Relaxed structures: TaCo7

One point defect at a time was put into TaCo7: Co vacancy (next to 12 Co); Ta vacancy; Co-on-Ta antisite. The perfect cell has 32 atoms. Its lattice was held, and the atoms relaxed.

A neutral Co vacancy (next to 12 Co) in TaCo7 (Fm-3m), 32-atom cell, spin-polarized, relaxed in r2SCAN:
{"group": "Pm-3m", "cell": {"a": 7.173}, "sites": [["Co", "3d", 0, 0, 0.5], ["Co", "12i", 0, 0.25, 0.25], ["Co", "12j", 0.2519, 0.2519, 0.5], ["Ta", "1a", 0, 0, 0], ["Ta", "3c", 0, 0.5, 0.5]]}

A neutral Co vacancy (next to 12 Co) in TaCo7 (Fm-3m), 32-atom cell, spin-polarized, relaxed in PBEsol:
{"group": "Pm-3m", "cell": {"a": 7.091}, "sites": [["Co", "3d", 0, 0, 0.5], ["Co", "12i", 0, 0.2498, 0.2498], ["Co", "12j", 0.2527, 0.2527, 0.5], ["Ta", "1a", 0, 0, 0], ["Ta", "3c", 0, 0.5, 0.5]]}

A neutral Co vacancy (next to 12 Co) in TaCo7 (Fm-3m), 32-atom cell, spin-polarized, relaxed in r2SCAN+rVV10:
{"group": "Pm-3m", "cell": {"a": 7.145}, "sites": [["Co", "3d", 0, 0, 0.5], ["Co", "12i", 0, 0.25, 0.25], ["Co", "12j", 0.2521, 0.2521, 0.5], ["Ta", "1a", 0, 0, 0], ["Ta", "3c", 0, 0.5, 0.5]]}

A neutral Ta vacancy in TaCo7 (Fm-3m), 32-atom cell, spin-polarized, relaxed in r2SCAN:
{"group": "Pm-3m", "cell": {"a": 7.173}, "sites": [["Co", "1b", 0.5, 0.5, 0.5], ["Co", "3d", 0, 0, 0.5], ["Co", "12i", 0, 0.2412, 0.2412], ["Co", "12j", 0.2499, 0.2499, 0.5], ["Ta", "3c", 0, 0.5, 0.5]]}

A neutral Ta vacancy in TaCo7 (Fm-3m), 32-atom cell, spin-polarized, relaxed in PBEsol:
{"group": "Pm-3m", "cell": {"a": 7.091}, "sites": [["Co", "1b", 0.5, 0.5, 0.5], ["Co", "3d", 0, 0, 0.5], ["Co", "12i", 0, 0.2386, 0.2386], ["Co", "12j", 0.2492, 0.2492, 0.5], ["Ta", "3c", 0, 0.5, 0.5]]}

A neutral Ta vacancy in TaCo7 (Fm-3m), 32-atom cell, spin-polarized, relaxed in r2SCAN+rVV10:
{"group": "Pm-3m", "cell": {"a": 7.145}, "sites": [["Co", "1b", 0.5, 0.5, 0.5], ["Co", "3d", 0, 0, 0.5], ["Co", "12i", 0, 0.2406, 0.2406], ["Co", "12j", 0.2499, 0.2499, 0.5], ["Ta", "3c", 0, 0.5, 0.5]]}

A neutral Co-on-Ta antisite in TaCo7 (Fm-3m), 32-atom cell, spin-polarized, relaxed in r2SCAN:
{"group": "Pm-3m", "cell": {"a": 7.173}, "sites": [["Co", "1a", 0, 0, 0], ["Co", "1b", 0.5, 0.5, 0.5], ["Co", "3d", 0, 0, 0.5], ["Co", "12i", 0, 0.2436, 0.2436], ["Co", "12j", 0.2495, 0.2495, 0.5], ["Ta", "3c", 0, 0.5, 0.5]]}

A neutral Co-on-Ta antisite in TaCo7 (Fm-3m), 32-atom cell, spin-polarized, relaxed in PBEsol:
{"group": "Pm-3m", "cell": {"a": 7.091}, "sites": [["Co", "1a", 0, 0, 0], ["Co", "1b", 0.5, 0.5, 0.5], ["Co", "3d", 0, 0, 0.5], ["Co", "12i", 0, 0.2428, 0.2428], ["Co", "12j", 0.2492, 0.2492, 0.5], ["Ta", "3c", 0, 0.5, 0.5]]}

A neutral Co-on-Ta antisite in TaCo7 (Fm-3m), 32-atom cell, spin-polarized, relaxed in r2SCAN+rVV10:
{"group": "Pm-3m", "cell": {"a": 7.145}, "sites": [["Co", "1a", 0, 0, 0], ["Co", "1b", 0.5, 0.5, 0.5], ["Co", "3d", 0, 0, 0.5], ["Co", "12i", 0, 0.2434, 0.2434], ["Co", "12j", 0.2496, 0.2496, 0.5], ["Ta", "3c", 0, 0.5, 0.5]]}
